Relaxed structures: WRuO4

In WRuO4, one O atom in 16 (next to 2 Ru and 1 W) was replaced by N, F or P. All runs used one cell of 24 atoms, in which the atoms and the lattice relaxed.

N substituting for O (next to 2 Ru and 1 W) in WRuO4 (P-421m), 1 in 16, relaxed in PBEsol:
24
Lattice="4.7553 -4.7553 0 4.7524 4.7524 0.0093 -4.7483 0.007 5.678" pbc="T T T"
O 0.979 -1.399 0.627
O 3.783 1.405 0.65
O 3.788 -3.345 0.669
O 5.748 -1.385 0.72
W 2.37 -0.008 0.833
W 7.114 -0.019 0.854
O 3.391 -1.017 2.072
O 1.361 1.014 2.072
O 6.122 1.027 2.085
O 3.404 3.744 2.085
Ru 4.759 -2.373 2.209
Ru 4.741 2.364 2.228
Ru -2.371 0.007 3.475
Ru 2.42 0.042 3.472
O 1.003 -1.375 3.612
O -1.013 1.365 3.607
N 3.732 1.355 3.585
O 1.018 3.395 3.611
W -0.025 -2.402 4.814
W 0.002 2.38 4.846
O 1.427 -3.782 5.025
O -1.405 -0.951 5.025
O 3.352 -0.966 5.035
O 1.412 0.975 5.035

F substituting for O (next to 2 Ru and 1 W) in WRuO4 (P-421m), 1 in 16, relaxed in PBEsol:
24
Lattice="4.7874 -4.7874 0 4.8467 4.8467 0.0038 -4.8147 -0.0273 5.621" pbc="T T T"
O 3.766 -3.415 0.62
O 1.043 -1.351 0.615
O 3.762 1.368 0.621
O 5.882 -1.299 0.675
W 2.41 0.017 0.859
W 7.271 0.09 0.856
Ru 4.806 -2.375 2.048
O 3.421 -1.029 2.043
O 1.365 1.027 2.043
O 6.22 1.098 2.032
Ru 4.862 2.468 1.982
O 3.492 3.826 2.032
Ru 2.325 -0.069 3.451
Ru -2.396 -0.002 3.456
F 3.836 1.442 3.538
O 0.92 -1.473 3.561
O -0.943 1.45 3.557
O 0.973 3.367 3.563
O 1.369 -3.801 4.975
O -1.407 -1.024 4.975
O 3.37 -0.986 4.995
O 1.408 0.977 4.995
W 0.012 2.406 4.952
W 0.067 -2.326 5.053

P substituting for O (next to 2 Ru and 1 W) in WRuO4 (P-421m), 1 in 16, relaxed in PBEsol:
24
Lattice="4.7641 -4.7641 0 4.9088 4.9088 0.0124 -4.8288 -0.0647 5.7189" pbc="T T T"
O 1.026 -1.356 0.512
O 3.876 1.494 0.625
O 3.783 -3.364 0.714
O 5.881 -1.265 0.832
W 2.375 -0.007 0.815
W 7.277 0.131 0.877
O 3.376 -1.048 2.051
O 1.334 0.994 2.051
O 6.293 1.184 2.084
O 3.566 3.911 2.084
Ru 4.798 -2.348 2.209
Ru 4.896 2.514 2.167
Ru -2.39 -0.008 3.503
Ru 2.336 -0.046 3.463
O -0.992 1.39 3.64
P 3.777 1.395 3.587
O 1.068 3.45 3.645
O 0.934 -1.448 3.653
W 0.017 2.399 4.907
W 0.057 -2.325 5.017
O 1.463 -3.769 5.085
O 3.351 -0.97 5.084
O -1.387 -0.919 5.085
O 1.412 0.969 5.084
